Relaxed structures: Ir2Rh

In Ir2Rh, one Rh atom in 9 was replaced by Fe, Co or Pd. All runs used one cell of 27 atoms, in which the atoms and the lattice relaxed.

Ir2Rh (Immm), relaxed in r2SCAN:
{"group": "Immm", "cell": {"a": 2.709, "b": 3.829, "c": 8.109}, "sites": [["Ir", "4i", 0, 0, 0.332], ["Rh", "2a", 0, 0, 0]]}

Ir2Rh (Immm), relaxed in PBEsol:
{"group": "Immm", "cell": {"a": 2.698, "b": 3.813, "c": 8.076}, "sites": [["Ir", "4i", 0, 0, 0.3322], ["Rh", "2a", 0, 0, 0]]}

Ir2Rh (Immm), relaxed in HSE06:
{"group": "Immm", "cell": {"a": 2.694, "b": 3.808, "c": 8.063}, "sites": [["Ir", "4i", 0, 0, 0.3317], ["Rh", "2a", 0, 0, 0]]}

Ir2Rh (Immm), relaxed in HISS:
{"group": "Immm", "cell": {"a": 2.685, "b": 3.795, "c": 8.033}, "sites": [["Ir", "4i", 0, 0, 0.3314], ["Rh", "2a", 0, 0, 0]]}

Fe substituting for Rh in Ir2Rh (Immm), 1 in 9, spin-polarized, relaxed in r2SCAN:
{"group": "Immm", "cell": {"a": 8.098, "b": 8.124, "c": 11.472}, "sites": [["Fe", "2a", 0, 0, 0], ["Ir", "4e", 0.1711, 0.5, 0.5], ["Ir", "8m", 0.1671, 0.5, 0.1667], ["Ir", "8n", 0.1684, 0.1669, 0.5], ["Ir", "16o", 0.1668, 0.1657, 0.1654], ["Rh", "4g", 0, 0.3303, 0], ["Rh", "4i", 0, 0, 0.3331], ["Rh", "8l", 0, 0.334, 0.3331]]}

Fe substituting for Rh in Ir2Rh (Immm), 1 in 9, spin-polarized, relaxed in PBEsol:
{"group": "Immm", "cell": {"a": 8.057, "b": 8.082, "c": 11.415}, "sites": [["Fe", "2a", 0, 0, 0], ["Ir", "4e", 0.1712, 0.5, 0.5], ["Ir", "8m", 0.1671, 0.5, 0.1669], ["Ir", "8n", 0.1678, 0.1666, 0.5], ["Ir", "16o", 0.1663, 0.1654, 0.1652], ["Rh", "4g", 0, 0.3307, 0], ["Rh", "4i", 0, 0, 0.3332], ["Rh", "8l", 0, 0.3338, 0.3333]]}

Co substituting for Rh in Ir2Rh (Immm), 1 in 9, spin-polarized, relaxed in r2SCAN:
{"group": "Immm", "cell": {"a": 8.09, "b": 8.119, "c": 11.463}, "sites": [["Co", "2a", 0, 0, 0], ["Ir", "4e", 0.1711, 0.5, 0.5], ["Ir", "8m", 0.1672, 0.5, 0.1667], ["Ir", "8n", 0.1686, 0.1671, 0.5], ["Ir", "16o", 0.1668, 0.1656, 0.1655], ["Rh", "4g", 0, 0.33, 0], ["Rh", "4i", 0, 0, 0.333], ["Rh", "8l", 0, 0.3339, 0.3332]]}

Co substituting for Rh in Ir2Rh (Immm), 1 in 9, spin-polarized, relaxed in PBEsol:
{"group": "Immm", "cell": {"a": 8.05, "b": 8.077, "c": 11.408}, "sites": [["Co", "2a", 0, 0, 0], ["Ir", "4e", 0.1711, 0.5, 0.5], ["Ir", "8m", 0.1673, 0.5, 0.1669], ["Ir", "8n", 0.168, 0.1668, 0.5], ["Ir", "16o", 0.1665, 0.1656, 0.1656], ["Rh", "4g", 0, 0.331, 0], ["Rh", "4i", 0, 0, 0.3333], ["Rh", "8l", 0, 0.3337, 0.3334]]}

Pd substituting for Rh in Ir2Rh (Immm), 1 in 9, relaxed in r2SCAN:
{"group": "Immm", "cell": {"a": 8.116, "b": 8.135, "c": 11.498}, "sites": [["Ir", "4e", 0.1658, 0.5, 0.5], ["Ir", "8m", 0.1679, 0.5, 0.1664], ["Ir", "8n", 0.1683, 0.1668, 0.5], ["Ir", "16o", 0.1693, 0.1677, 0.1678], ["Pd", "2a", 0, 0, 0], ["Rh", "4g", 0, 0.3354, 0], ["Rh", "4i", 0, 0, 0.3332], ["Rh", "8l", 0, 0.3334, 0.3332]]}

Pd substituting for Rh in Ir2Rh (Immm), 1 in 9, relaxed in PBEsol:
{"group": "Immm", "cell": {"a": 8.082, "b": 8.101, "c": 11.448}, "sites": [["Ir", "4e", 0.1657, 0.5, 0.5], ["Ir", "8m", 0.1676, 0.5, 0.1665], ["Ir", "8n", 0.168, 0.1667, 0.5], ["Ir", "16o", 0.169, 0.1676, 0.1677], ["Pd", "2a", 0, 0, 0], ["Rh", "4g", 0, 0.3353, 0], ["Rh", "4i", 0, 0, 0.3332], ["Rh", "8l", 0, 0.3334, 0.3332]]}

Pd substituting for Rh in Ir2Rh (Immm), 1 in 9, relaxed in HSE06:
{"group": "Immm", "cell": {"a": 8.069, "b": 8.095, "c": 11.434}, "sites": [["Ir", "4e", 0.1657, 0.5, 0.5], ["Ir", "8m", 0.1684, 0.5, 0.1664], ["Ir", "8n", 0.1685, 0.1667, 0.5], ["Ir", "16o", 0.1697, 0.1682, 0.1681], ["Pd", "2a", 0, 0, 0], ["Rh", "4g", 0, 0.3357, 0], ["Rh", "4i", 0, 0, 0.3333], ["Rh", "8l", 0, 0.3333, 0.3332]]}

Pd substituting for Rh in Ir2Rh (Immm), 1 in 9, relaxed in HISS:
{"group": "Immm", "cell": {"a": 8.039, "b": 8.069, "c": 11.394}, "sites": [["Ir", "4e", 0.1657, 0.5, 0.5], ["Ir", "8m", 0.1691, 0.5, 0.1664], ["Ir", "8n", 0.1688, 0.1667, 0.5], ["Ir", "16o", 0.17, 0.1685, 0.1681], ["Pd", "2a", 0, 0, 0], ["Rh", "4g", 0, 0.3357, 0], ["Rh", "4i", 0, 0, 0.3335], ["Rh", "8l", 0, 0.3331, 0.3333]]}
